Relaxed structures from a DFT study of Na on Li's site in LiTaO3 (R3c)

They can include metastable forms and reference structures, such as a clean host or a free molecule. Learned potentials proposed many of the starting structures, and made any amorphous part.

A periodic cell (Li15NaO48Ta16), relaxed in r2SCAN:
80
Lattice="5.1374 -8.8982 0 -5.1374 -8.8982 0 -5.1374 -2.9661 -9.201" pbc="T T T"
Li -2.574 -16.317 -9.165
Li -5.128 -11.87 -9.164
Li -2.56 -7.41 -9.16
Ta -5.138 -14.83 -8.47
Ta -7.675 -10.37 -8.476
Ta -2.597 -10.362 -8.476
Ta -5.142 -5.968 -8.473
O -4.185 -19.492 -7.52
O -4.133 -16.158 -7.514
O -6.788 -15.032 -7.516
O -1.646 -15.034 -7.503
O -4.483 -13.294 -7.519
O -6.7 -11.705 -7.504
O -1.57 -11.674 -7.522
O -4.235 -10.574 -7.515
O -7.036 -8.834 -7.521
O -1.918 -8.844 -7.512
O -4.133 -7.281 -7.511
O -4.509 -4.421 -7.525
Li -2.563 -13.336 -6.87
Li 0.009 -8.904 -6.872
Li -2.586 -4.452 -6.878
Li -5.136 -8.898 -6.84
Ta -2.566 -16.313 -6.177
Ta -5.14 -11.868 -6.175
Ta 0 -11.867 -6.192
Ta -2.566 -7.423 -6.176
O -3.557 -17.648 -5.225
O -3.218 -14.779 -5.222
O -6.131 -13.196 -5.216
O -1.011 -13.182 -5.237
O -3.486 -12.053 -5.221
O -5.778 -10.335 -5.207
O -0.631 -10.326 -5.24
O -3.566 -8.739 -5.204
O -6.062 -7.62 -5.201
O -0.914 -7.613 -5.217
O -3.222 -5.889 -5.228
O -3.489 -3.182 -5.234
Li -0.006 -14.824 -4.569
Li -2.552 -10.374 -4.567
Li 2.569 -10.395 -4.573
Li 0.005 -5.931 -4.56
Ta -2.578 -13.344 -3.893
Ta -5.138 -8.899 -3.867
Ta 0.006 -8.893 -3.894
Ta -2.567 -4.458 -3.893
O -1.936 -2.918 -2.952
O -1.636 -18.003 -2.89
O -1.556 -14.652 -2.948
O -4.219 -13.536 -2.922
O 0.919 -13.536 -2.932
O -1.905 -11.815 -2.935
O -4.135 -10.209 -2.887
O 0.994 -10.233 -2.929
O -1.635 -9.116 -2.949
O -4.495 -7.371 -2.895
O 0.665 -7.367 -2.928
O -1.575 -5.784 -2.921
Li 0 -11.861 -2.262
Li -2.555 -7.434 -2.26
Li 2.588 -7.397 -2.256
Li -0.017 -2.959 -2.248
Ta 0.001 -14.795 -1.591
Ta -2.537 -10.401 -1.591
Ta 2.537 -10.403 -1.592
Ta 0.002 -5.934 -1.592
O -1.092 -16.037 -0.655
O -3.064 -8.824 -0.658
O -0.652 -13.272 -0.626
O -3.567 -11.685 -0.606
O 1.549 -11.727 -0.625
O -0.896 -10.59 -0.62
O 1.944 -8.862 -0.61
O -0.97 -7.247 -0.607
O -3.508 -6.142 -0.603
O 1.627 -6.115 -0.604
O -0.647 -4.428 -0.608
O -0.975 -1.826 -0.647
Na -5.137 -8.893 -0.078

A periodic cell (Li15NaO48Ta16, charge +2), relaxed in r2SCAN:
80
Lattice="5.1374 -8.8982 0 -5.1374 -8.8982 0 -5.1374 -2.9661 -9.201" pbc="T T T"
O -8.482 -12.406 -9.138
Li -5.144 -11.871 -9.15
Li -2.52 -7.482 -9.143
Ta -5.173 -6.08 -8.652
Ta -5.109 -14.789 -8.45
Ta -2.611 -10.351 -8.458
Ta -7.675 -10.34 -8.381
O -4.08 -4.24 -8.047
O -4.052 -16.134 -7.551
O -1.5 -11.686 -7.582
O -6.728 -15.042 -7.473
O -1.529 -14.991 -7.464
O -4.449 -13.271 -7.492
O -4.216 -10.559 -7.46
O -7.019 -8.838 -7.485
O -1.923 -8.837 -7.495
O -4.106 -7.207 -7.517
O -4.198 -19.383 -7.432
O -6.65 -11.651 -7.443
Li -2.482 -13.316 -6.951
Li -5.126 -17.68 -6.903
Li -7.587 -13.33 -6.843
Li -5.092 -8.867 -6.796
Ta -2.568 -16.301 -6.156
Ta -0.039 -11.729 -6.179
Ta -2.576 -7.403 -6.167
Ta -5.115 -11.847 -6.14
O -1.002 -13.164 -5.322
O -3.514 -3.203 -5.293
O -3.594 -17.596 -5.199
O -3.248 -14.765 -5.227
O -6.128 -13.19 -5.219
O -3.467 -12.014 -5.151
O -0.703 -10.331 -5.161
O -3.584 -8.717 -5.197
O -6.068 -7.619 -5.186
O -0.941 -7.627 -5.162
O -3.235 -5.862 -5.241
O -5.759 -10.336 -5.141
Li -0.021 -14.79 -4.618
Li 2.56 -10.385 -4.586
Li -2.622 -10.328 -4.577
Li -0.05 -5.912 -4.598
Ta -2.599 -13.39 -3.942
Ta -5.147 -8.87 -3.855
Ta -2.583 -4.426 -3.917
Ta -0.037 -8.875 -3.839
O -1.518 -14.646 -3.002
O -1.949 -2.884 -2.997
O -4.197 -13.603 -2.901
O 0.939 -13.524 -2.905
O -1.871 -11.861 -2.897
O 0.992 -10.23 -2.942
O -4.487 -7.364 -2.882
O 0.662 -7.395 -2.862
O -1.567 -5.755 -2.945
O -1.622 -17.969 -2.844
O -4.102 -10.141 -2.796
O -1.659 -9.107 -2.811
Li -5.167 -11.837 -2.399
Li -2.579 -7.333 -2.396
Li -2.523 -16.282 -2.245
Li 0.063 -11.875 -2.228
Ta -0.021 -14.765 -1.612
Ta -2.51 -10.604 -1.631
Ta 2.515 -10.395 -1.61
Ta -0.045 -6.009 -1.605
O -1.213 -15.931 -0.699
O -3.565 -11.907 -0.74
O -1.124 -7.335 -0.656
O -0.963 -1.87 -0.708
O -0.605 -13.251 -0.61
O 1.55 -11.721 -0.635
O -0.9 -10.575 -0.591
O 1.954 -8.874 -0.581
O -3.563 -6.331 -0.6
O -0.738 -4.494 -0.574
O 1.511 -6.141 -0.525
Na -0.166 -17.713 -0.365
Li 2.45 -13.374 0

A periodic cell (Li15NaO48Ta16, charge +4), relaxed in r2SCAN:
80
Lattice="5.1374 -8.8982 0 -5.1374 -8.8982 0 -5.1374 -2.9661 -9.201" pbc="T T T"
Li -2.701 -16.385 -9.149
Li -7.622 -16.166 -9.124
Li -5.144 -11.876 -9.134
Ta -2.661 -10.213 -8.626
Ta -5.212 -6.288 -8.566
Ta -5.078 -14.818 -8.45
O -0.548 -12.638 -8.411
Ta -7.671 -10.45 -8.436
O -1.549 -11.955 -7.597
O -4.203 -19.663 -7.451
Li -5.086 -17.838 -7.488
O -4.077 -16.168 -7.496
O -6.741 -15.09 -7.483
O -6.649 -11.738 -7.459
O -4.15 -10.618 -7.477
O -4.111 -7.322 -7.459
O -1.551 -15.072 -7.383
O -4.444 -13.33 -7.435
O -7.057 -8.901 -7.446
O -1.889 -8.915 -7.442
Li -5.136 -8.97 -6.819
Li -2.566 -13.504 -6.75
Li -7.39 -13.408 -6.709
Ta -5.05 -11.86 -6.175
Ta -2.518 -7.418 -6.151
Ta -2.577 -16.379 -6.145
Ta 0.009 -11.708 -5.98
O -3.178 -14.802 -5.188
O -0.951 -13.18 -5.242
O -5.716 -10.352 -5.164
O -3.52 -8.728 -5.157
O -3.178 -5.839 -5.247
O -3.556 -17.686 -5.131
O -6.116 -13.136 -5.14
O -3.453 -12.067 -5.137
O -0.752 -10.306 -5.118
O -6.059 -7.648 -5.144
O -0.9 -7.545 -5.11
O -3.49 -3.148 -5.146
Li -5.081 -14.739 -4.727
Li -7.616 -10.376 -4.67
Li -5.127 -5.924 -4.613
Li -2.618 -10.371 -4.44
Ta -2.542 -13.388 -3.863
Ta -5.088 -8.871 -3.924
Ta -0.032 -8.801 -3.893
Ta -2.546 -4.454 -3.836
Li -5.102 -11.842 -3.02
O -1.516 -14.681 -2.923
O -4.201 -13.577 -2.897
O 0.944 -13.537 -2.881
O 0.94 -10.252 -2.895
O -1.596 -9.126 -2.861
O -1.577 -5.816 -2.877
O -1.562 -18.072 -2.807
O -1.928 -11.863 -2.828
O -4.095 -10.189 -2.842
O -4.483 -7.395 -2.829
O 0.738 -7.404 -2.823
O -1.902 -2.936 -2.826
Li -2.432 -16.333 -2.444
Li -0.047 -11.903 -2.202
Li -2.584 -7.489 -2.232
Ta 2.368 -10.357 -1.682
Ta -0.023 -6.021 -1.673
Ta 0.029 -14.765 -1.578
Ta -2.508 -10.427 -1.542
Na -5.078 -8.868 -1.1
O -1.089 -16.021 -0.604
O -0.621 -13.276 -0.574
O 1.583 -11.727 -0.591
O -0.875 -10.616 -0.561
O -2.995 -8.821 -0.623
O 1.931 -8.824 -0.613
O -0.781 -4.478 -0.598
O -0.944 -7.223 -0.537
O -3.559 -6.189 -0.483
O 1.593 -5.98 -0.525
O -3.642 -11.528 -0.36
O 4.045 -10.578 -0.253

A periodic cell (Li15NaO48Ta16, charge +3, atomic moments summing to 0.9 μB), relaxed in r2SCAN:
80
Lattice="5.1374 -8.8982 0 -5.1374 -8.8982 0 -5.1374 -2.9661 -9.201" pbc="T T T"
Li -5.154 -11.849 -9.144
Li -2.539 -7.484 -9.141
O -8.509 -12.451 -9.002
Ta -5.234 -6.173 -8.698
Ta -2.569 -10.37 -8.463
Ta -5.132 -14.776 -8.446
Ta -7.657 -10.27 -8.34
O -4.116 -4.2 -8.057
O -1.462 -11.698 -7.582
O -4.067 -16.124 -7.546
O -6.75 -15.017 -7.466
O -1.554 -15 -7.468
O -4.453 -13.269 -7.483
O -4.192 -10.571 -7.46
O -6.97 -8.802 -7.457
O -1.931 -8.835 -7.495
O -4.115 -7.196 -7.526
O -4.168 -19.377 -7.393
O -6.663 -11.638 -7.448
Li -2.468 -13.318 -7
Li -5.139 -17.683 -6.91
Li -5.048 -8.875 -6.824
Li -7.507 -13.313 -6.716
Ta -2.576 -16.288 -6.157
Ta -2.577 -7.386 -6.18
Ta -5.095 -11.833 -6.149
Ta -0.049 -11.717 -6.15
O -1.014 -13.162 -5.317
O -3.519 -3.216 -5.286
O -3.59 -17.593 -5.198
O -3.279 -14.764 -5.232
O -6.13 -13.168 -5.219
O -0.721 -10.317 -5.156
O -3.597 -8.701 -5.204
O -6.082 -7.583 -5.153
O -0.947 -7.629 -5.164
O -3.228 -5.855 -5.237
O -3.478 -12.001 -5.119
O -5.758 -10.324 -5.142
Li -0.007 -14.757 -4.63
Li 2.555 -10.397 -4.598
Li -2.621 -10.301 -4.644
Li -0.074 -5.91 -4.608
Ta -2.619 -13.432 -3.967
Ta -5.158 -8.845 -3.891
Ta -2.565 -4.434 -3.903
Ta -0.037 -8.879 -3.85
O -1.525 -14.645 -2.989
O -1.551 -5.774 -2.959
O -1.95 -2.892 -2.971
O -4.195 -13.602 -2.891
O 0.948 -13.542 -2.897
O -1.815 -11.892 -2.927
O 0.995 -10.231 -2.946
O 0.677 -7.406 -2.866
O -1.607 -17.976 -2.826
O -4.106 -10.111 -2.754
O -1.655 -9.124 -2.822
O -4.496 -7.383 -2.833
Li -5.166 -11.839 -2.463
Li -2.565 -7.35 -2.418
Li 0.115 -11.894 -2.264
Li -2.52 -16.282 -2.25
Ta -2.492 -10.668 -1.71
Ta -0.028 -14.748 -1.604
Ta 2.504 -10.382 -1.605
Ta -0.024 -6.057 -1.617
Na -5.195 -8.824 -0.815
O -1.195 -15.943 -0.681
O -3.603 -11.892 -0.743
O -0.982 -1.863 -0.66
O -0.627 -13.238 -0.609
O 1.503 -11.696 -0.642
O 1.942 -8.868 -0.579
O -1.133 -7.335 -0.649
O -3.571 -6.314 -0.563
O -0.811 -4.543 -0.596
O -0.981 -10.537 -0.545
O 1.51 -6.145 -0.523
Li 2.388 -13.365 -0.037

A periodic cell (Li15NaO48Ta16, charge +4), relaxed in r2SCAN:
80
Lattice="5.1374 -8.8982 0 -5.1374 -8.8982 0 -5.1374 -2.9661 -9.201" pbc="T T T"
Li -7.607 -16.345 -9.119
Li -5.13 -11.844 -9.104
Na -5.041 -20.501 -9.002
Ta -5.093 -14.817 -8.436
Ta -2.597 -10.342 -8.45
Ta -5.049 -5.977 -8.414
Ta -7.555 -10.19 -8.286
O -4.073 -16.191 -7.534
O -6.732 -15.063 -7.483
O -1.616 -14.97 -7.546
O -4.462 -13.296 -7.473
O -6.699 -11.721 -7.539
O -4.216 -10.6 -7.466
O -4.118 -7.262 -7.459
O -4.487 -4.367 -7.516
O -4.06 -19.436 -7.366
O -1.545 -11.599 -7.434
O -1.926 -8.845 -7.431
O -6.88 -8.737 -7.406
Li -2.511 -13.271 -6.984
Li -7.682 -13.343 -6.868
Li 0.007 -8.923 -6.859
Li -4.996 -8.913 -6.843
Ta -2.64 -16.25 -6.173
Ta -5.139 -11.878 -6.141
Ta 0.033 -11.863 -6.112
Ta -2.552 -7.377 -6.134
Li -2.559 -10.361 -5.3
O -3.587 -17.54 -5.153
O -3.287 -14.74 -5.219
O -6.137 -13.193 -5.192
O -1.018 -13.171 -5.206
O -5.777 -10.301 -5.221
O -0.617 -10.293 -5.176
O -3.599 -8.724 -5.197
O -6.073 -7.492 -5.18
O -3.216 -5.853 -5.212
O -3.514 -12.022 -5.116
O -0.948 -7.577 -5.103
O -3.485 -3.161 -5.148
Li -2.569 -19.255 -4.631
Li 0.037 -14.72 -4.543
Li -0.05 -5.893 -4.474
Ta -5.264 -8.743 -4.008
Ta -2.603 -13.439 -3.933
Ta -0.101 -8.841 -3.852
Ta -2.548 -4.441 -3.867
O -1.723 -17.98 -2.991
O -1.537 -14.67 -2.939
O -4.175 -13.589 -2.868
O 0.964 -13.617 -2.883
O -1.762 -11.92 -2.88
O 0.911 -10.235 -2.88
O -4.476 -7.413 -2.898
O -1.53 -5.738 -2.879
O -1.959 -2.894 -2.904
O -4.293 -10.356 -2.794
O -1.738 -9.09 -2.769
O 0.616 -7.394 -2.826
Li -2.565 -7.312 -2.341
Li -0.143 -3.196 -2.297
Li 0.145 -12.008 -2.246
Li 2.573 -7.368 -2.213
Ta -2.355 -10.662 -1.707
Ta 2.413 -10.314 -1.721
Ta -0.002 -14.845 -1.585
O -4.759 -9.719 -1.55
Ta -0.008 -5.944 -1.525
O -0.643 -1.625 -0.91
O -1.15 -16.027 -0.652
O -0.523 -13.267 -0.619
O 1.642 -11.639 -0.578
O -0.887 -10.564 -0.564
O 1.979 -8.854 -0.583
O -1.051 -7.267 -0.565
O -3.541 -6.459 -0.564
O -0.616 -4.328 -0.619
O -3.452 -11.685 -0.536
O 1.589 -6.094 -0.513
Li 2.638 -13.19 -0.012

A periodic cell (Li15NaO48Ta16, charge +2), relaxed in r2SCAN:
80
Lattice="5.1374 -8.8982 0 -5.1374 -8.8982 0 -5.1374 -2.9661 -9.201" pbc="T T T"
Li -2.544 -16.264 -9.137
Li -7.695 -16.203 -9.144
Ta -5.144 -14.85 -8.492
Ta -7.74 -10.34 -8.497
Ta -2.751 -10.213 -8.531
Ta -5.15 -5.971 -8.481
O -4.532 -13.27 -7.562
O -4.387 -10.474 -7.632
O -4.268 -19.53 -7.544
O -4.148 -16.138 -7.485
O -1.667 -15.1 -7.545
O -6.794 -15.035 -7.537
O -6.778 -11.724 -7.471
O -7.072 -8.867 -7.468
O -1.918 -8.87 -7.453
O -4.112 -7.23 -7.49
O -4.68 -4.349 -7.519
Li -2.699 -13.561 -6.982
Li -2.673 -4.508 -6.96
O -2.15 -11.725 -6.908
Li -0.001 -8.913 -6.861
Li -5.154 -8.824 -6.811
Ta -5.246 -11.833 -6.335
Ta -2.556 -16.325 -6.167
Ta -2.529 -7.397 -6.154
Ta 0.051 -11.865 -6.091
O -3.112 -11.813 -5.739
O -3.176 -14.69 -5.285
O -3.162 -5.811 -5.255
O -3.539 -17.626 -5.185
O -6.028 -13.117 -5.17
O -5.678 -10.343 -5.204
O -0.582 -10.292 -5.212
O -3.549 -8.667 -5.16
O -6.057 -7.613 -5.19
O -0.884 -7.572 -5.189
O -3.449 -3.14 -5.209
O -0.878 -13.211 -5.094
Li -5.078 -14.769 -4.648
Li -5.046 -5.968 -4.577
Li -7.649 -10.36 -4.532
Li -2.469 -10.254 -4.548
Ta -2.474 -13.422 -3.871
Ta -5.126 -8.894 -3.852
Ta 0.034 -8.865 -3.868
Ta -2.554 -4.442 -3.875
O -4.192 -13.519 -2.992
O -1.952 -11.798 -2.986
O -1.626 -9.103 -2.957
O -1.629 -18.003 -2.883
O -1.585 -14.699 -2.875
O 0.953 -13.559 -2.903
O -4.133 -10.199 -2.874
O 1 -10.203 -2.88
O 0.706 -7.36 -2.868
O -1.566 -5.787 -2.924
O -1.93 -2.898 -2.946
O -4.509 -7.358 -2.849
Li 0.009 -11.855 -2.271
Li -2.562 -7.469 -2.309
Li -0.013 -2.935 -2.276
Li 2.608 -7.446 -2.239
Ta -2.517 -10.399 -1.605
Ta 2.549 -10.415 -1.582
Ta -0.044 -5.909 -1.641
Ta 0.013 -14.804 -1.542
O -0.876 -10.593 -0.654
O -3.025 -8.797 -0.67
O -0.969 -1.84 -0.658
O -0.668 -13.253 -0.647
O 1.561 -11.725 -0.605
O -3.552 -11.634 -0.562
O -0.987 -7.191 -0.591
O 1.627 -6.046 -0.586
O -0.621 -4.4 -0.632
O -1.08 -16.018 -0.545
O 2.042 -8.851 -0.521
O -3.509 -6.099 -0.547
Na -5.11 -8.918 -0.197
Li 0.021 -8.903 -0.112

A periodic cell (Li15NaO48Ta16, charge +2), relaxed in r2SCAN:
80
Lattice="5.1374 -8.8982 0 -5.1374 -8.8982 0 -5.1374 -2.9661 -9.201" pbc="T T T"
Li -2.752 -16.377 -9.132
Li -5.055 -11.928 -9.111
Li -2.543 -7.406 -9.107
Ta -5.264 -6.162 -8.705
Ta -7.49 -10.415 -8.611
Ta -5.15 -14.801 -8.458
Ta -2.57 -10.364 -8.419
O -9.259 -11.217 -7.705
O -4.18 -3.841 -7.621
O -4.114 -16.131 -7.521
O -6.779 -15.007 -7.481
O -1.598 -15.01 -7.475
O -4.473 -13.283 -7.502
O -6.627 -11.716 -7.521
O -4.224 -10.55 -7.476
O -7.104 -8.891 -7.513
O -1.942 -8.81 -7.488
O -4.137 -7.167 -7.511
O -1.578 -11.68 -7.446
Li -2.579 -13.349 -6.915
Li -7.573 -13.299 -6.803
Li -5.134 -8.889 -6.791
Li -0.106 -8.657 -6.755
Ta -2.568 -16.311 -6.174
Ta -5.113 -11.842 -6.151
Ta -2.606 -7.371 -6.16
Ta -0.08 -11.885 -6.036
O -3.587 -17.656 -5.259
O -0.647 -10.26 -5.282
O -3.241 -14.793 -5.198
O -1.002 -13.283 -5.213
O -6.169 -13.155 -5.21
O -3.467 -12.066 -5.193
O -5.782 -10.329 -5.188
O -3.595 -8.695 -5.202
O -6.075 -7.629 -5.2
O -0.929 -7.59 -5.211
O -3.25 -5.834 -5.216
O -3.568 -3.134 -5.099
Li -5.187 -14.796 -4.713
Li 2.575 -10.389 -4.567
Li -2.598 -10.325 -4.566
Li -0.005 -14.875 -4.513
Ta -2.591 -13.375 -3.876
Ta -5.156 -8.89 -3.859
Ta 0.015 -8.883 -3.904
Ta -2.575 -4.446 -3.844
O -1.623 -9.151 -2.998
O -1.632 -18.006 -2.854
O -1.575 -14.661 -2.907
O 0.933 -13.561 -2.851
O -4.239 -13.503 -2.879
O -1.887 -11.842 -2.943
O -4.123 -10.201 -2.902
O 0.991 -10.214 -2.924
O -4.527 -7.369 -2.866
O 0.719 -7.368 -2.92
O -1.565 -5.799 -2.913
O -1.93 -2.913 -2.921
Li -5.172 -11.767 -2.461
Li -2.6 -7.494 -2.401
Li -2.48 -16.328 -2.201
Li 0.012 -11.879 -2.216
Ta 0.085 -5.989 -1.685
Ta -2.506 -10.435 -1.622
Ta 2.49 -10.398 -1.587
Ta -0.028 -14.781 -1.55
O -2.981 -8.809 -0.78
O -1.139 -16.026 -0.627
O -0.668 -13.267 -0.589
O -3.607 -11.657 -0.583
O 1.533 -11.733 -0.619
O -0.881 -10.595 -0.624
O 1.957 -8.861 -0.572
O -0.89 -7.308 -0.619
O 1.6 -6.093 -0.568
O -0.77 -4.54 -0.571
O -0.997 -1.844 -0.639
O -3.587 -6.224 -0.476
Na -5.11 -8.902 -0.414

A periodic cell (Li37NaO114Ta38), relaxed in r2SCAN:
190
Lattice="7.706 10.3812 4.6005 12.8434 -1.483 -4.6005 -5.1374 11.8642 -4.6005" pbc="T T T"
O 8.336 8.922 -7.504
O 6.128 10.568 -7.505
O 8.657 11.655 -7.506
Li 5.137 8.899 -6.865
Li 10.268 8.895 -6.868
Li 7.708 13.344 -6.865
Ta 10.279 5.929 -6.174
Ta 2.566 10.377 -6.174
Ta 7.706 10.38 -6.174
Ta 10.274 14.834 -6.174
O 12.198 3.054 -5.229
O 9.275 4.608 -5.215
O 6.787 5.727 -5.219
O 11.925 5.737 -5.215
O 4.493 7.461 -5.212
O 9.63 7.463 -5.219
O 1.576 9.051 -5.214
O 6.701 9.061 -5.217
O 11.846 9.059 -5.209
O -0.886 10.158 -5.228
O 4.218 10.177 -5.219
O 9.354 10.171 -5.217
O 1.924 11.912 -5.217
O 7.067 11.915 -5.218
O 12.199 11.913 -5.219
O 4.137 13.505 -5.218
O 9.275 13.506 -5.218
O 6.784 14.626 -5.212
O 11.923 14.625 -5.217
O 9.621 16.358 -5.215
O 11.81 17.935 -5.228
Li 10.276 2.97 -4.562
Li 2.572 7.409 -4.559
Li 7.705 7.416 -4.562
Li 12.848 7.418 -4.559
Li 0.005 11.86 -4.562
Li 5.141 11.863 -4.562
Li 10.274 11.861 -4.562
Li 7.701 16.313 -4.559
Li 12.839 16.309 -4.562
Ta 10.245 0.018 -3.865
Ta 7.709 4.451 -3.877
Ta 12.843 4.455 -3.872
Ta 0.004 8.894 -3.871
Ta 5.136 8.901 -3.874
Ta 10.272 8.895 -3.873
Ta 2.569 13.343 -3.877
Ta 7.708 13.347 -3.873
Ta 12.839 13.348 -3.877
Ta -2.54 13.364 -3.864
Ta 10.269 17.793 -3.872
Ta 15.41 17.762 -3.863
O 8.601 -0.195 -2.918
O 5.783 1.538 -2.923
O 10.916 1.542 -2.911
O 3.568 3.123 -2.912
O 8.709 3.129 -2.915
O 13.844 3.126 -2.917
O 11.195 4.246 -2.915
O 6.058 4.252 -2.925
O 3.215 5.981 -2.92
O 8.351 5.984 -2.918
O 13.487 5.988 -2.919
O 1.009 7.572 -2.917
O 6.142 7.58 -2.916
O 11.276 7.575 -2.916
O -1.647 8.693 -2.919
O 3.489 8.693 -2.918
O 8.624 8.693 -2.916
O 13.764 8.694 -2.919
O 0.648 10.429 -2.915
O 5.784 10.432 -2.916
O 10.913 10.43 -2.918
O 16.06 10.43 -2.915
O -1.556 12.023 -2.908
O 3.573 12.022 -2.916
O 8.708 12.022 -2.913
O 13.838 12.019 -2.923
O 0.924 13.139 -2.918
O 6.061 13.136 -2.918
O 11.193 13.14 -2.918
O 16.327 13.14 -2.923
O -1.901 14.897 -2.918
O 3.222 14.875 -2.925
O 8.351 14.879 -2.918
O 13.485 14.879 -2.918
O 16.418 16.445 -2.915
O 1.006 16.469 -2.921
O 6.138 16.472 -2.918
O 11.274 16.471 -2.913
O 3.489 17.593 -2.914
O 8.621 17.586 -2.919
O 13.757 17.583 -2.91
O 10.919 19.327 -2.919
Li 7.7 1.49 -2.257
Li 0 5.947 -2.263
Li 5.138 5.937 -2.266
Li 10.273 5.932 -2.261
Li 15.397 5.922 -2.262
Li 2.571 10.38 -2.261
Li 7.706 10.38 -2.254
Li 12.837 10.378 -2.266
Li 0.01 14.829 -2.257
Li 5.141 14.825 -2.267
Li 10.273 14.826 -2.261
Li 15.407 14.819 -2.258
Li 7.719 19.269 -2.262
Ta 0.001 3.008 -1.591
Ta 5.15 2.976 -1.579
Ta 10.275 2.967 -1.572
Ta 2.571 7.416 -1.572
Ta 7.706 7.415 -1.572
Ta 12.842 7.415 -1.572
Ta 17.943 7.394 -1.59
Ta 0.002 11.862 -1.571
Ta 5.138 11.864 -1.571
Ta 10.275 11.862 -1.571
Ta 15.398 11.868 -1.58
Ta 2.572 16.297 -1.579
Ta 7.707 16.31 -1.572
Ta 12.843 16.312 -1.572
Ta 5.174 20.74 -1.59
O 2.08 0.071 -0.648
O 4.169 1.671 -0.593
O 1.627 2.754 -0.6
O 6.797 2.763 -0.621
O 4.49 4.506 -0.629
O 9.628 4.503 -0.616
O 1.569 6.096 -0.613
O 6.704 6.088 -0.621
O 11.838 6.09 -0.619
O 4.219 7.207 -0.625
O 9.355 7.211 -0.615
O 14.487 7.208 -0.614
O 7.066 8.947 -0.608
O 17.354 8.932 -0.601
O 1.927 8.951 -0.621
O 12.202 8.95 -0.625
O 4.138 10.54 -0.614
O 9.273 10.543 -0.606
O 14.407 10.532 -0.627
O 19.45 10.664 -0.649
O 1.654 11.659 -0.615
O 6.784 11.656 -0.607
O 11.926 11.659 -0.622
O 17.02 11.672 -0.593
O 4.492 13.399 -0.623
O 9.63 13.396 -0.615
O 14.761 13.404 -0.622
O 1.565 14.979 -0.62
O 6.702 14.99 -0.624
O 11.84 14.985 -0.614
O 4.227 16.108 -0.629
O 9.358 16.105 -0.621
O 1.934 17.803 -0.593
O 7.067 17.842 -0.615
O 4.14 19.46 -0.601
O 1.591 20.411 -0.649
Li 2.566 4.45 0.038
Li 7.707 4.449 0.039
Li 5.138 8.895 0.033
Li 10.279 8.897 0.034
Li 15.413 8.893 0.038
Li 2.571 13.345 0.038
Li 7.705 13.348 0.033
Li 12.843 13.345 0.039
Li 5.142 17.798 0.038
Ta 5.132 5.924 0.719
Ta 10.27 5.926 0.724
Ta 2.564 10.388 0.724
Ta 7.705 10.381 0.735
Ta 12.853 10.381 0.718
Ta 5.132 14.839 0.718
Ta 10.282 14.83 0.724
O 3.485 5.727 1.681
O 5.769 7.464 1.658
O 10.939 7.461 1.671
O 3.558 9.043 1.673
O 8.707 9.066 1.709
O 13.847 9.054 1.683
O 6.065 10.173 1.707
O 11.203 10.164 1.657
O 8.345 11.909 1.706
O 6.145 13.52 1.659
O 8.62 14.643 1.671
O 5.785 16.366 1.681
Li 10.289 11.843 2.35
Li 7.684 7.413 2.356
Li 5.149 11.884 2.352
Na 7.706 10.381 4.517
